CoIr3Ga4 (Im-3m)

This crystal was built from CoGa (Pm-3m) by replacing 75% of the Co by Ir in an ordered pattern.

The geometry is from r2SCAN (VASP, 450 eV cutoff) under symmetry constraints. Single-point runs followed with PBEsol+SOC (VASP). Values from PBEsol (VASP) follow a separate relaxation.

Computing times, on virtual CPUs of a shared Intel Xeon server
Method | k-points | One run
r2SCAN (VASP) | 9×9×9 | not given
PBEsol (VASP) | 9×9×9 | not given
PBEsol+SOC (VASP) | 9×9×9 | not given
PBEsol+DMFT (w2dynamics) | 12×12×12 | 6.1 min on 8 CPUs
One run is the wall time to compute the 8-atom cell from scratch, at fixed geometry with those k-points, plus any analysis of its bands, orbitals and charges, which differs between methods. DMFT's k-points and times are for primitive cells, which can have fewer atoms, and one run covers its bands and all the iterations of its loop.

r2SCAN tends to overstate a metal's moments. Bulk CoIr3Ga4 was computed with parallel spins. At its relaxed geometry under PBEsol, the lower of two antiparallel starts ends within 15 meV per magnetic atom, so the true order is left open. That test may not hold for r2SCAN, which finds much larger moments.

The crystal is cubic (Im-3m). Its primitive cell in extended XYZ format, in Å:
8
Lattice="3.0013 3.0013 3.0013 -3.0013 3.0013 -3.0013 -3.0013 -3.0013 3.0013" pbc="T T T"
Ir 0 0 0
Ir -3.001 0 0
Ir 0 0 3.001
Co 0 3.001 0
Ga 1.501 1.501 1.501
Ga -1.501 1.501 1.501
Ga -1.501 -1.501 1.501
Ga -1.501 1.501 -1.501

At 0 K, PBEsol finds no imaginary vibration at the zone centre. Its r2SCAN energy of mixing from CoGa and IrGa in the Pm-3m structure is −3 meV/atom.

Formation energy (eV/atom): r2SCAN gives −0.389, PBEsol gives −0.366
Spin moment per atom (μB): r2SCAN gives 0.08, PBEsol gives 0.05, PBEsol+SOC gives 0.06
Volume per atom (Å³): r2SCAN gives 13.52, PBEsol gives 13.34
Bulk modulus (GPa): r2SCAN gives 224, PBEsol gives 228

It has no band gap in r2SCAN. Dynamical mean-field theory (PBEsol+DMFT in w2dynamics; U = 7.3 eV and J = 0.88 eV on Co d) describes the paramagnet at 600 K. Such results depend on U and J. The paramagnet is a Fermi liquid. It has a mass enhancement of 1.4 and no large unscreened d moment.